Relaxed structures: Si3N4

One point defect at a time was put into Si3N4: N vacancy (site 3 of 4); N vacancy (site 4 of 4). The perfect cell has 28 atoms. Its lattice was held, and the atoms relaxed.

A neutral N vacancy (site 3 of 4) in Si3N4 (P31c), 28-atom cell, spin-polarized, relaxed in LDA (Quantum ESPRESSO):
27
Lattice="0 0 5.5985 7.7237 0 0 -3.8619 6.689 0" pbc="T T T"
N 3.897 6.623 0.022
N 0.007 4.46 0.795
Si -1.571 3.825 1.043
Si 1.334 3.413 1.134
Si 0.229 6.139 1.108
N 2.469 0.021 1.328
N -1.224 2.145 1.304
N 2.643 4.547 1.326
N -2.281 4.46 2.513
N 1.036 6.368 2.629
N 1.102 2.63 2.693
Si 2.569 5.563 2.745
Si -2.288 6.186 2.718
N 7.661 0.091 2.807
Si -0.467 1.817 2.858
N 3.911 2.198 3.576
Si 5.3 3.237 3.745
Si 4.085 0.516 3.9
Si 2.32 2.86 3.912
N 2.435 0.03 4.111
N 2.683 4.54 4.118
N 5.087 4.038 5.314
N 4.903 0.267 5.413
N 1.668 2.301 5.438
Si 1.63 0.572 5.545
Si 3.595 4.93 5.532
Si 6.445 1.071 5.551

A neutral N vacancy (site 4 of 4) in Si3N4 (P31c), 28-atom cell, spin-polarized, relaxed in LDA (Quantum ESPRESSO):
{"group": "P3", "cell": {"a": 7.724, "c": 5.599}, "sites": [["N", "1b", "1/3", "2/3", 0.4908], ["N", "1b", "1/3", "2/3", 0.9905], ["N", "1c", "2/3", "1/3", 0.14], ["N", "3d", 0.0146, 0.3532, 0.2362], ["N", "3d", 0.0176, 0.3479, 0.7355], ["N", "3d", 0.2818, 0.2711, 0.9693], ["N", "3d", 0.3747, 0.3192, 0.4676], ["Si", "3d", 0.0795, 0.5014, 0.49], ["Si", "3d", 0.1655, 0.4131, 0.9894], ["Si", "3d", 0.2384, 0.1475, 0.6936], ["Si", "3d", 0.415, 0.2361, 0.1952]]}
